Crystal record: ZrHfH4 (C2/m)

This crystal was modelled from ZrTiH4 (C2/m; itself made from TiH2 by substitution) by replacing Ti by Hf.

Structure relaxed by PBE in the program VASP.

Computing times, on virtual CPUs of a shared server
Method | k-points | One run
PBE (VASP) | 12×12×7 | not given
r2SCAN (Quantum ESPRESSO) | 12×12×7 | 5.1 min on 4 CPUs
One run is the wall time to compute the 6-atom cell from scratch, at fixed geometry with those k-points, plus any analysis of its bands, orbitals and charges, which differs between methods.

The density of states is a broadened average over interpolated bands, and can be 20% or more from the value at the Fermi level itself.

The crystal is monoclinic (C2/m). Its primitive cell in fractional coordinates:
a, b, c = 3.297, 3.297, 5.602 Å; α, β, γ = 100.26°, 100.26°, 64.36°
H 0.3774 0.3774 0.1307
H 0.1266 0.1266 0.3794
H 0.8734 0.8734 0.6206
H 0.6226 0.6226 0.8693
Hf 0.5 0.5 0.5
Zr 0 0 0

Property | PBE
Formation energy (eV/atom) | −0.528
Volume per atom (Å³) | 8.95
Density of states at E_F (states/eV per atom) | 0.18

It has no band gap in PBE, and the states at the Fermi level are mainly Zr d and Hf d.

The machine-learned potential MACE-MPA-0 relaxes the crystal into a higher symmetry, or very nearly so.